Relaxed structures: LaPd3

In LaPd3, every La atom was replaced by Mg, Sc or Ti. Each began in the structure of LaPd3, and the atoms and the lattice relaxed within its symmetry.

LaPd3 (Pm-3m), relaxed in r2SCAN+SOC:
{"group": "Pm-3m", "cell": {"a": 4.201}, "sites": [["La", "1a", 0, 0, 0], ["Pd", "3c", 0, 0.5, 0.5]]}
